Relaxed structures: Sb4Se3Te3

One point defect at a time was put into Sb4Se3Te3: Sb vacancy (site 1 of 4); Te-on-Sb antisite (site 2 of 4); Sb vacancy (site 3 of 4). The perfect cell has 30 atoms. Its lattice was held, and the atoms relaxed.

Sb4Se3Te3 (P1), relaxed in PBE+D3(BJ) (VASP):
30
Lattice="0.8394 4.148 -7.1346 -9.7466 -2.074 0.0657 -0.8394 8.296 7.1346" pbc="T T T"
Sb -7.101 4.147 -5.617
Sb -1.43 4.148 -4.991
Se -5.704 2.075 -4.285
Te 0.36 2.075 -3.553
Te 0.36 6.223 -3.553
Se -3.25 4.148 -2.814
Se -3.25 8.296 -2.814
Sb -7.438 2.073 -2.122
Sb -7.438 6.221 -2.122
Sb -1.933 2.074 -1.434
Sb -1.933 6.222 -1.434
Te -5.874 0.004 -0.68
Te -5.874 4.152 -0.68
Te -5.874 8.3 -0.68
Te -0.025 4.149 -0.018
Te -0.025 8.297 -0.018
Se -3.653 2.069 0.805
Se -3.653 6.217 0.805
Se -3.653 10.365 0.805
Sb -7.94 4.147 1.518
Sb -7.94 8.295 1.518
Sb -2.269 4.148 2.144
Sb -2.269 8.296 2.144
Se -6.543 2.075 2.85
Se -6.543 6.223 2.85
Te -0.48 6.223 3.582
Se -4.09 8.296 4.321
Sb -8.277 6.221 5.012
Sb -2.772 6.222 5.701
Te -0.865 8.297 7.117

A neutral Sb vacancy (site 1 of 4) in Sb4Se3Te3 (P1), 30-atom cell, relaxed in PBE+D3(BJ) (VASP):
29
Lattice="0.8394 4.148 -7.1346 -9.7466 -2.074 0.0657 -0.8394 8.296 7.1346" pbc="T T T"
Sb -6.989 4.046 -5.62
Sb -1.479 4.125 -5.007
Se -5.795 2.059 -4.257
Te 0.366 2.143 -3.51
Te 0.344 6.162 -3.536
Se -3.303 4.11 -2.828
Se -3.252 8.303 -2.834
Sb -7.379 6.136 -2.089
Sb -1.954 2.085 -1.444
Sb -1.911 6.235 -1.4
Te -5.942 0.11 -0.747
Te -5.866 8.287 -0.701
Te -5.866 4.106 -0.643
Te -0.022 4.142 -0.082
Te -0.045 -0.001 -0.014
Te -0.055 8.275 -0.03
Se -3.674 2.053 0.802
Se -3.676 6.278 0.831
Se -3.732 10.37 0.786
Sb -7.886 4.13 1.487
Sb -7.89 8.405 1.587
Sb -2.11 4.105 2.117
Sb -2.256 8.359 2.164
Se -6.512 2.029 2.859
Se -6.542 6.256 2.879
Te -0.507 6.224 3.586
Se -4.127 8.308 4.288
Sb -8.236 6.293 5.031
Sb -2.799 6.195 5.667

A neutral Te-on-Sb antisite (site 2 of 4) in Sb4Se3Te3 (P1), 30-atom cell, relaxed in PBE+D3(BJ) (VASP):
30
Lattice="0.8394 4.148 -7.1346 -9.7466 -2.074 0.0657 -0.8394 8.296 7.1346" pbc="T T T"
Sb -7.045 4.149 -5.603
Sb -1.475 4.154 -5.01
Se -5.679 2.095 -4.253
Te 0.355 6.216 -3.574
Se -3.207 4.158 -2.775
Se -3.276 8.256 -2.821
Sb -7.474 2.068 -2.125
Sb -7.503 6.215 -2.119
Te -1.806 2.12 -1.42
Sb -1.88 6.251 -1.423
Te -5.871 0.017 -0.687
Te -5.916 4.145 -0.69
Te -5.881 8.299 -0.702
Te -9.734 2.137 0.104
Te -9.736 6.25 0.079
Se -3.643 2.087 0.812
Se -3.67 6.19 0.771
Se -3.686 10.358 0.798
Sb -7.923 4.141 1.514
Sb -7.837 8.291 1.554
Sb -2.348 8.266 2.137
Sb -2.304 4.149 2.165
Se -6.533 2.035 2.846
Se -6.475 6.294 2.898
Te -0.516 10.362 3.542
Te -0.492 6.237 3.587
Se -4.168 8.155 4.231
Sb -8.281 6.231 5.016
Sb -2.796 6.226 5.665
Te -0.911 8.294 7.106

A neutral Sb vacancy (site 3 of 4) in Sb4Se3Te3 (P1), 30-atom cell, relaxed in PBE+D3(BJ) (VASP):
29
Lattice="0.8394 4.148 -7.1346 -9.7466 -2.074 0.0657 -0.8394 8.296 7.1346" pbc="T T T"
Sb -1.474 4.144 -4.997
Se -5.719 1.966 -4.277
Te 0.378 6.222 -3.651
Te 0.342 2.069 -3.555
Se -3.263 4.109 -2.876
Se -3.241 8.409 -2.77
Sb -7.358 2.001 -2.163
Sb -7.366 6.225 -2.214
Sb -1.71 6.18 -1.459
Sb -1.962 2.048 -1.438
Te -5.826 4.137 -0.74
Te -5.848 8.309 -0.668
Te -6.013 -0.003 -0.557
Te -0.023 0.075 0.015
Te -0.077 4.108 0.005
Te -0.094 8.279 -0.017
Se -3.734 2.035 0.798
Se -3.662 6.224 0.803
Se -3.714 10.392 0.767
Sb -7.863 4.102 1.553
Sb -7.883 8.354 1.572
Sb -2.336 8.263 2.115
Sb -2.315 4.159 2.155
Se -6.564 6.227 2.839
Se -6.518 2.188 2.872
Te -0.509 6.219 3.539
Se -4.148 8.255 4.36
Sb -8.258 6.272 5.076
Sb -2.698 6.284 5.747
